Relaxed structures: Y8Si3Te3Se

One point defect at a time was put into Y8Si3Te3Se: Si vacancy; Se interstitial; H interstitial. The perfect cell has 30 atoms. Its lattice was held, and the atoms relaxed.

Y8Si3Te3Se (R-3m), relaxed in r2SCAN:
{"group": "R-3m", "cell": {"a": 8.375, "c": 20.913}, "sites": [["Se", "3b", 0, 0, 0.5], ["Si", "9d", 0, 0.5, 0.5], ["Te", "9e", 0, 0.5, 0], ["Y", "6c", 0, 0, 0.2395], ["Y", "18h", 0.0135, 0.5067, 0.7584]]}

Y8Si3Te3Se (R-3m), relaxed in PBEsol:
{"group": "R-3m", "cell": {"a": 8.253, "c": 20.602}, "sites": [["Se", "3b", 0, 0, 0.5], ["Si", "9d", 0, 0.5, 0.5], ["Te", "9e", 0, 0.5, 0], ["Y", "6c", 0, 0, 0.2404], ["Y", "18h", 0.0117, 0.5058, 0.7578]]}

Y8Si3Te3Se (R-3m), relaxed in r2SCAN+D3(BJ):
{"group": "R-3m", "cell": {"a": 8.332, "c": 20.778}, "sites": [["Se", "3b", 0, 0, 0.5], ["Si", "9d", 0, 0.5, 0.5], ["Te", "9e", 0, 0.5, 0], ["Y", "6c", 0, 0, 0.2397], ["Y", "18h", 0.0137, 0.5068, 0.758]]}

A neutral Si vacancy in Y8Si3Te3Se (R-3m), 30-atom cell, relaxed in r2SCAN:
{"group": "C2/m", "cell": {"a": 14.505, "b": 8.375, "c": 14.756, "beta": 109.13}, "sites": [["Se", "2b", 0, 0.5, 0], ["Se", "2c", 0, 0, 0.5], ["Si", "2a", 0, 0, 0], ["Si", "4e", 0.25, 0.25, 0], ["Si", "4f", 0.25, 0.25, 0.5], ["Te", "4i", 0.2495, 0.5, 0.2521], ["Te", "8j", 0.0004, 0.2526, 0.7478], ["Y", "4i", 0.1301, 0, 0.8901], ["Y", "4i", 0.1325, 0.5, 0.3939], ["Y", "4i", 0.1364, 0, 0.3881], ["Y", "4i", 0.1365, 0.5, 0.8874], ["Y", "8j", 0.1237, 0.2405, 0.1126], ["Y", "8j", 0.1264, 0.2551, 0.6126]]}

A neutral Si vacancy in Y8Si3Te3Se (R-3m), 30-atom cell, relaxed in PBEsol:
{"group": "C2/m", "cell": {"a": 14.295, "b": 8.253, "c": 14.538, "beta": 109.13}, "sites": [["Se", "2b", 0, 0.5, 0], ["Se", "2c", 0, 0, 0.5], ["Si", "2a", 0, 0, 0], ["Si", "4e", 0.25, 0.25, 0], ["Si", "4f", 0.25, 0.25, 0.5], ["Te", "4i", 0.2499, 0, 0.7474], ["Te", "8j", 0.0003, 0.2523, 0.7483], ["Y", "4i", 0.1297, 0, 0.8888], ["Y", "4i", 0.1316, 0.5, 0.3925], ["Y", "4i", 0.1345, 0, 0.3873], ["Y", "4i", 0.135, 0.5, 0.8869], ["Y", "8j", 0.1238, 0.242, 0.1135], ["Y", "8j", 0.1251, 0.2554, 0.6127]]}

A neutral Si vacancy in Y8Si3Te3Se (R-3m), 30-atom cell, relaxed in r2SCAN+D3(BJ):
{"group": "C2/m", "cell": {"a": 14.432, "b": 8.332, "c": 14.663, "beta": 109.15}, "sites": [["Se", "2b", 0, 0.5, 0], ["Se", "2c", 0, 0, 0.5], ["Si", "2a", 0, 0, 0], ["Si", "4e", 0.25, 0.25, 0], ["Si", "4f", 0.25, 0.25, 0.5], ["Te", "4i", 0.2496, 0.5, 0.2523], ["Te", "8j", 0.0004, 0.2525, 0.7479], ["Y", "4i", 0.1301, 0, 0.8897], ["Y", "4i", 0.1319, 0.5, 0.3938], ["Y", "4i", 0.1364, 0, 0.3875], ["Y", "4i", 0.1364, 0.5, 0.887], ["Y", "8j", 0.124, 0.2404, 0.1131], ["Y", "8j", 0.1263, 0.2563, 0.6129]]}

A neutral Se interstitial in Y8Si3Te3Se (R-3m), 30-atom cell, relaxed in r2SCAN:
{"group": "R-3m", "cell": {"a": 8.375, "c": 41.825}, "sites": [["Se", "3a", 0, 0, 0], ["Se", "6c", 0, 0, 0.2498], ["Si", "18h", 0, 0.5, 0.7502], ["Te", "9d", 0, 0.5, 0.5], ["Te", "9e", 0, 0.5, 0], ["Y", "6c", 0, 0, 0.12], ["Y", "6c", 0, 0, 0.3803], ["Y", "18h", 0.0117, 0.5059, 0.1206], ["Y", "18h", 0.0171, 0.5086, 0.6211]]}

A neutral Se interstitial in Y8Si3Te3Se (R-3m), 30-atom cell, relaxed in PBEsol:
{"group": "R-3m", "cell": {"a": 8.253, "c": 41.205}, "sites": [["Se", "3a", 0, 0, 0], ["Se", "6c", 0, 0, 0.2498], ["Si", "18h", 0, 0.5, 0.2498], ["Te", "9d", 0, 0.5, 0.5], ["Te", "9e", 0, 0.5, 0], ["Y", "6c", 0, 0, 0.1204], ["Y", "6c", 0, 0, 0.3799], ["Y", "18h", 0.0097, 0.5048, 0.1208], ["Y", "18h", 0.0159, 0.5079, 0.6215]]}

A neutral Se interstitial in Y8Si3Te3Se (R-3m), 30-atom cell, relaxed in r2SCAN+D3(BJ):
{"group": "R-3m", "cell": {"a": 8.332, "c": 41.555}, "sites": [["Se", "3a", 0, 0, 0], ["Se", "6c", 0, 0, 0.2497], ["Si", "18h", 0, 0.5, 0.2498], ["Te", "9d", 0, 0.5, 0.5], ["Te", "9e", 0, 0.5, 0], ["Y", "6c", 0, 0, 0.1201], ["Y", "6c", 0, 0, 0.3802], ["Y", "18h", 0.0123, 0.5061, 0.1208], ["Y", "18h", 0.0166, 0.5083, 0.6212]]}

A neutral H interstitial in Y8Si3Te3Se (R-3m), 30-atom cell, relaxed in r2SCAN:
{"group": "R3m", "cell": {"a": 8.375, "c": 41.825}, "sites": [["H", "3a", 0, 0, 0.9681], ["Se", "3a", 0, 0, 0.2522], ["Se", "3a", 0, 0, 0.7526], ["Si", "9b", 0.0031, 0.5015, 0.2504], ["Si", "9b", 0.1668, 0.3336, 0.0847], ["Te", "9b", 0.0004, 0.5002, 0.0013], ["Te", "9b", 0.1669, 0.3338, 0.8346], ["Y", "3a", 0, 0, 0.121], ["Y", "3a", 0, 0, 0.3817], ["Y", "3a", 0, 0, 0.6212], ["Y", "3a", 0, 0, 0.8807], ["Y", "9b", 0.0173, 0.5086, 0.1227], ["Y", "9b", 0.0298, 0.5149, 0.6227], ["Y", "9b", 0.1696, 0.3392, 0.7151], ["Y", "9b", 0.1701, 0.3401, 0.2143]]}

A neutral H interstitial in Y8Si3Te3Se (R-3m), 30-atom cell, relaxed in PBEsol:
{"group": "R3m", "cell": {"a": 8.253, "c": 41.205}, "sites": [["H", "3a", 0, 0, 0.9742], ["Se", "3a", 0, 0, 0.252], ["Se", "3a", 0, 0, 0.7531], ["Si", "9b", 0.0005, 0.5003, 0.7508], ["Si", "9b", 0.0018, 0.5009, 0.2504], ["Te", "9b", 0.0005, 0.5002, 0.001], ["Te", "9b", 0.167, 0.3339, 0.8343], ["Y", "3a", 0, 0, 0.1211], ["Y", "3a", 0, 0, 0.381], ["Y", "3a", 0, 0, 0.6213], ["Y", "3a", 0, 0, 0.8803], ["Y", "9b", 0.0158, 0.5079, 0.1227], ["Y", "9b", 0.0243, 0.5121, 0.6226], ["Y", "9b", 0.1667, 0.3334, 0.7148], ["Y", "9b", 0.1694, 0.3388, 0.2139]]}

A neutral H interstitial in Y8Si3Te3Se (R-3m), 30-atom cell, relaxed in r2SCAN+D3(BJ):
{"group": "R3m", "cell": {"a": 8.332, "c": 41.555}, "sites": [["H", "3a", 0, 0, 0.9696], ["Se", "3a", 0, 0, 0.2521], ["Se", "3a", 0, 0, 0.7527], ["Si", "9b", 0.0028, 0.5014, 0.2504], ["Si", "9b", 0.1667, 0.3334, 0.0846], ["Te", "9b", 0.0005, 0.5002, 0.0012], ["Te", "9b", 0.1669, 0.3338, 0.8345], ["Y", "3a", 0, 0, 0.1211], ["Y", "3a", 0, 0, 0.3815], ["Y", "3a", 0, 0, 0.6212], ["Y", "3a", 0, 0, 0.8806], ["Y", "9b", 0.0177, 0.5089, 0.1228], ["Y", "9b", 0.0286, 0.5143, 0.6227], ["Y", "9b", 0.1692, 0.3384, 0.715], ["Y", "9b", 0.1703, 0.3407, 0.2141]]}
